Relaxed structures: LaBiO3

One point defect at a time was put into LaBiO3: Bi-on-La antisite; Bi vacancy. The perfect cell has 30 atoms. Its lattice was held, and the atoms relaxed.

A neutral Bi-on-La antisite in LaBiO3 (R-3), 30-atom cell, relaxed in r2SCAN (VASP):
30
Lattice="3.159 -5.4716 0 3.159 5.4716 0 0 0 14.9338" pbc="T T T"
Bi 3.159 -1.824 0.339
O 2.215 0.452 1.165
O 4.819 1.692 1.165
O 2.444 3.327 1.165
Bi 0 0 2.016
La 3.159 1.824 2.979
O 4.701 0.127 3.757
O 0.919 1.336 3.757
O 3.857 4.008 3.757
Bi 3.159 -1.824 4.612
Bi 0 0 5.251
O 2.136 -3.157 6.045
O 4.825 -2.044 6.045
O 2.516 -0.271 6.045
La 3.159 1.824 6.963
La 3.159 -1.824 7.962
O 3.783 0.272 8.823
O 1.503 2.059 8.823
O 4.191 3.14 8.823
Bi 0 0 9.743
Bi 3.159 1.824 10.287
O 2.449 -3.968 11.157
O 5.371 -1.367 11.157
O 1.657 -0.137 11.157
La 3.159 -1.824 11.928
La 0 0 13.097
O 3.865 -3.328 13.791
O 1.503 -1.683 13.791
O 4.109 -0.46 13.791
Bi 3.159 1.824 14.619

A neutral Bi-on-La antisite in LaBiO3 (R-3), 30-atom cell, relaxed in PBEsol (VASP):
30
Lattice="3.1291 -5.4197 0 3.1291 5.4197 0 0 0 14.8628" pbc="T T T"
Bi 3.129 -1.807 0.338
O 2.194 0.418 1.153
O 4.799 1.691 1.153
O 2.394 3.311 1.153
Bi 0 0 2.018
La 3.129 1.807 2.937
O 4.621 0.113 3.748
O 0.917 1.361 3.748
O 3.85 3.945 3.748
Bi 3.129 -1.807 4.595
Bi 0 0 5.266
O 2.146 -3.169 6.066
O 4.8 -1.977 6.066
O 2.441 -0.274 6.066
La 3.129 1.807 6.947
La 3.129 -1.807 7.93
O 3.801 0.271 8.772
O 1.463 1.992 8.772
O 4.123 3.156 8.772
Bi 0 0 9.655
Bi 3.129 1.807 10.269
O 2.391 -3.929 11.113
O 5.336 -1.384 11.113
O 1.66 -0.106 11.113
La 3.129 -1.807 11.864
La 0 0 13
O 3.872 -3.296 13.688
O 1.467 -1.706 13.688
O 4.047 -0.418 13.688
Bi 3.129 1.807 14.502

A neutral Bi-on-La antisite in LaBiO3 (R-3), 30-atom cell, relaxed in HSE06 (VASP):
30
Lattice="3.1526 -5.4605 0 3.1526 5.4605 0 0 0 15.1922" pbc="T T T"
Bi 3.153 -1.82 0.275
O 2.181 0.477 1.184
O 4.802 1.65 1.184
O 2.475 3.334 1.184
Bi 0 0 2.068
La 3.153 1.82 3.006
O 4.697 0.165 3.82
O 0.947 1.31 3.82
O 3.814 3.985 3.82
Bi 3.153 -1.82 4.784
Bi 0 0 5.274
O 2.127 -3.133 6.176
O 4.803 -2.051 6.176
O 2.528 -0.275 6.176
La 3.153 1.82 7.079
La 3.153 -1.82 8.106
O 3.752 0.276 8.956
O 1.516 2.073 8.956
O 4.19 3.112 8.956
Bi 0 0 9.973
Bi 3.153 1.82 10.376
O 2.48 -3.948 11.35
O 5.332 -1.339 11.35
O 1.646 -0.173 11.35
La 3.153 -1.82 12.157
La 0 0 13.297
O 3.824 -3.329 14.029
O 1.51 -1.647 14.029
O 4.124 -0.484 14.029
Bi 3.153 1.82 14.942

A neutral Bi vacancy in LaBiO3 (R-3), 30-atom cell, spin-polarized, relaxed in r2SCAN (VASP):
29
Lattice="3.159 -5.4716 0 3.159 5.4716 0 0 0 14.9338" pbc="T T T"
Bi 3.159 -1.824 0.447
O 2.083 0.495 1.083
O 4.848 1.556 1.083
O 2.546 3.42 1.083
La 0 0 2.331
La 3.159 1.824 3.056
O 3.931 -3.438 3.38
O 1.375 -1.685 3.38
O 4.171 -0.348 3.38
Bi 3.159 -1.824 4.566
O 1.938 -2.942 5.935
O 4.738 -2.322 5.935
O 2.801 -0.207 5.935
La 3.159 1.824 6.959
La 3.159 -1.824 7.85
O 3.724 0.211 8.94
O 1.48 2.141 8.94
O 4.273 3.12 8.94
Bi 0 0 9.888
Bi 3.159 1.824 10.323
O 2.449 -4.009 11.342
O 5.407 -1.346 11.342
O 1.621 -0.116 11.342
La 3.159 -1.824 11.884
La 0 0 13.236
O 4.056 -3.244 13.823
O 1.481 -1.89 13.823
O 3.941 -0.337 13.823
Bi 3.159 1.824 14.655

A neutral Bi vacancy in LaBiO3 (R-3), 30-atom cell, spin-polarized, relaxed in PBEsol (VASP):
29
Lattice="3.1291 -5.4197 0 3.1291 5.4197 0 0 0 14.8628" pbc="T T T"
Bi 3.129 -1.807 0.493
O 2.086 0.459 1.095
O 4.818 1.577 1.095
O 2.484 3.384 1.095
La 0 0 2.297
La 3.129 1.807 3.03
O 3.895 -3.418 3.353
O 1.351 -1.664 3.353
O 4.142 -0.338 3.353
Bi 3.129 -1.807 4.551
O 1.911 -2.913 5.926
O 4.696 -2.308 5.926
O 2.78 -0.199 5.926
La 3.129 1.807 6.946
La 3.129 -1.807 7.817
O 3.758 0.211 8.88
O 1.432 2.059 8.88
O 4.196 3.15 8.88
Bi 0 0 9.792
Bi 3.129 1.807 10.299
O 2.388 -3.963 11.287
O 5.367 -1.37 11.287
O 1.632 -0.086 11.287
La 3.129 -1.807 11.863
La 0 0 13.136
O 4.017 -3.229 13.751
O 1.453 -1.864 13.751
O 3.917 -0.326 13.751
Bi 3.129 1.807 14.563
